Relaxed structures: PtSe2

In PtSe2, one Pt atom in 18 was replaced by Na, Ta or Ir. All runs used one cell of 54 atoms, in which the atoms and the lattice relaxed.

PtSe2 (P-3m1), relaxed in r2SCAN+rVV10:
{"group": "P-3m1", "cell": {"a": 3.73, "c": 5.256}, "sites": [["Pt", "1a", 0, 0, 0], ["Se", "2d", "1/3", "2/3", 0.247]]}

Na substituting for Pt in PtSe2 (P-3m1), 1 in 18, relaxed in r2SCAN+rVV10:
{"group": "R-3m", "cell": {"a": 11.264, "c": 30.529}, "sites": [["Na", "3a", 0, 0, 0], ["Pt", "3b", 0, 0, 0.5], ["Pt", "6c", 0, 0, 0.1647], ["Pt", "6c", 0, 0, 0.3326], ["Pt", "18f", 0, 0.3351, 0], ["Pt", "18g", 0, 0.3324, 0.5], ["Se", "18h", 0.0902, 0.5451, 0.6209], ["Se", "18h", 0.1096, 0.5548, 0.7904], ["Se", "18h", 0.1101, 0.2202, 0.7921], ["Se", "18h", 0.1109, 0.2218, 0.2907], ["Se", "18h", 0.1109, 0.5555, 0.1247], ["Se", "18h", 0.111, 0.2219, 0.6251]]}

Na substituting for Pt in PtSe2 (P-3m1), 1 in 18, relaxed in rVV10:
{"group": "R-3m", "cell": {"a": 11.518, "c": 30.687}, "sites": [["Na", "3a", 0, 0, 0], ["Pt", "3b", 0, 0, 0.5], ["Pt", "6c", 0, 0, 0.165], ["Pt", "6c", 0, 0, 0.3328], ["Pt", "18f", 0, 0.335, 0], ["Pt", "18g", 0, 0.3322, 0.5], ["Se", "18h", 0.0905, 0.5453, 0.6204], ["Se", "18h", 0.1098, 0.5549, 0.7898], ["Se", "18h", 0.1104, 0.2208, 0.7914], ["Se", "18h", 0.1108, 0.2216, 0.2902], ["Se", "18h", 0.111, 0.5555, 0.124], ["Se", "18h", 0.1111, 0.2221, 0.6243]]}

Ta substituting for Pt in PtSe2 (P-3m1), 1 in 18, relaxed in r2SCAN+rVV10:
54
Lattice="5.5724 9.6516 0.0003 5.5385 -9.632 0.0249 -0.0365 -6.4136 -10.855" pbc="T T T"
Pt 7.328 -12.798 -10.828
Pt 5.476 -9.597 -10.812
Pt 9.174 -9.6 -10.828
Pt 3.597 -6.39 -10.836
Pt 7.36 -6.386 -10.837
Pt 9.21 -3.182 -10.837
Pt 7.331 0.079 -10.836
Se 5.485 -13.927 -9.504
Se 3.601 -10.676 -9.528
Se 7.328 -10.666 -9.497
Se 5.473 -7.433 -9.528
Se 9.231 -7.439 -9.504
Se 3.647 -4.234 -9.538
Se 7.351 -4.245 -9.536
Se 5.49 -1.042 -9.538
Se 1.898 -7.531 -9.247
Se 5.52 -11.745 -6.709
Se 3.71 -8.577 -6.674
Se 7.358 -8.561 -6.709
Se 1.849 -5.343 -6.748
Se 5.528 -5.343 -6.718
Se 9.224 -5.326 -6.741
Se 3.688 -2.13 -6.741
Se 7.391 -2.117 -6.718
Se 5.551 1.069 -6.748
Pt 5.552 3.228 -5.472
Pt 5.533 -9.63 -5.353
Pt 3.683 -6.415 -5.4
Pt 7.383 -6.406 -5.409
Pt 1.837 -3.205 -5.435
Pt 5.537 -3.198 -5.415
Pt 9.239 -3.192 -5.409
Pt 3.693 0.01 -5.435
Pt 7.396 0.017 -5.399
Se 5.534 -7.468 -4.07
Se 3.678 -4.267 -4.106
Se 7.387 -4.266 -4.097
Se 1.862 -1.076 -4.105
Se 5.533 -1.053 -4.106
Se 9.234 -1.059 -4.07
Se 3.718 2.167 -4.146
Se 7.376 2.175 -4.099
Se 5.554 5.347 -4.146
Se 1.872 1.146 -1.471
Se 5.515 7.456 -1.472
Se 5.513 -5.317 -1.283
Se 3.673 -2.121 -1.294
Se 7.361 -2.117 -1.282
Se 5.51 1.077 -1.29
Se 9.302 1.063 -1.278
Se 3.669 4.316 -1.309
Se 7.394 4.34 -1.29
Ta 0.329 -0.191 -0.02
Pt 5.534 3.239 -0.007

Ta substituting for Pt in PtSe2 (P-3m1), 1 in 18, relaxed in rVV10:
54
Lattice="5.7186 9.9047 -0.0006 5.6896 -9.888 0.0188 -0.0294 -6.5854 -10.5458" pbc="T T T"
Pt 7.533 -13.143 -10.519
Pt 5.633 -9.855 -10.511
Pt 9.429 -9.858 -10.519
Pt 3.702 -6.563 -10.533
Pt 7.535 0.075 -10.533
Se 5.639 -14.317 -9.187
Se 3.712 -10.964 -9.207
Se 7.53 -10.951 -9.172
Se 5.634 -7.637 -9.207
Se 9.501 -7.631 -9.189
Se 3.753 -4.353 -9.21
Se 7.559 -4.364 -9.215
Se 5.646 -1.073 -9.21
Se 1.942 -7.723 -8.927
Se 5.675 -12.057 -6.582
Se 7.56 -8.791 -6.582
Se 1.898 -5.483 -6.604
Se 5.678 -5.486 -6.587
Se 9.478 -5.472 -6.609
Se 3.788 -2.187 -6.606
Se 7.59 -2.175 -6.587
Se 5.697 1.098 -6.604
Se 3.818 -8.808 -6.535
Pt 7.584 -6.578 -5.263
Pt 1.889 -3.289 -5.28
Pt 5.688 -3.284 -5.264
Pt 9.489 -3.28 -5.263
Pt 3.793 0.008 -5.28
Pt 5.701 3.311 -5.313
Pt 5.688 -9.887 -5.208
Pt 3.784 -6.585 -5.246
Pt 7.595 0.015 -5.246
Se 3.82 2.225 -3.976
Se 5.702 5.484 -3.976
Se 5.683 -7.67 -3.908
Se 3.78 -4.38 -3.934
Se 7.588 -4.381 -3.931
Se 1.914 -1.105 -3.941
Se 5.683 -1.084 -3.934
Se 9.484 -1.087 -3.908
Se 7.576 2.229 -3.921
Se 1.905 1.17 -1.484
Se 5.655 7.67 -1.481
Se 5.666 -5.465 -1.305
Se 3.774 -2.18 -1.318
Se 7.565 -2.176 -1.306
Se 5.666 1.11 -1.317
Se 9.565 1.081 -1.3
Se 3.767 4.426 -1.325
Se 7.589 4.442 -1.317
Ta 0.34 -0.193 -0.021
Pt 7.599 0.026 0.01
Pt 5.682 3.322 -0.006
Pt 9.495 3.31 0.01

Ir substituting for Pt in PtSe2 (P-3m1), 1 in 18, relaxed in r2SCAN+rVV10:
{"group": "R-3m", "cell": {"a": 11.214, "c": 30.908}, "sites": [["Ir", "3a", 0, 0, 0], ["Pt", "3b", 0, 0, 0.5], ["Pt", "6c", 0, 0, 0.1661], ["Pt", "6c", 0, 0, 0.3331], ["Pt", "18f", 0, 0.3331, 0], ["Pt", "18g", 0, 0.3334, 0.5], ["Se", "18h", 0.11, 0.22, 0.9586], ["Se", "18h", 0.1107, 0.5553, 0.2918], ["Se", "18h", 0.1107, 0.2215, 0.7918], ["Se", "18h", 0.1108, 0.5554, 0.7912], ["Se", "18h", 0.1109, 0.5555, 0.1249], ["Se", "18h", 0.111, 0.2221, 0.2913]]}

Ir substituting for Pt in PtSe2 (P-3m1), 1 in 18, relaxed in rVV10:
{"group": "R-3m", "cell": {"a": 11.473, "c": 30.842}, "sites": [["Ir", "3a", 0, 0, 0], ["Pt", "3b", 0, 0, 0.5], ["Pt", "6c", 0, 0, 0.1661], ["Pt", "6c", 0, 0, 0.3331], ["Pt", "18f", 0, 0.333, 0], ["Pt", "18g", 0, 0.3334, 0.5], ["Se", "18h", 0.1097, 0.2193, 0.9578], ["Se", "18h", 0.1107, 0.5553, 0.2909], ["Se", "18h", 0.1108, 0.2215, 0.7909], ["Se", "18h", 0.1109, 0.5554, 0.124], ["Se", "18h", 0.1109, 0.5555, 0.7903], ["Se", "18h", 0.1111, 0.2222, 0.2904]]}
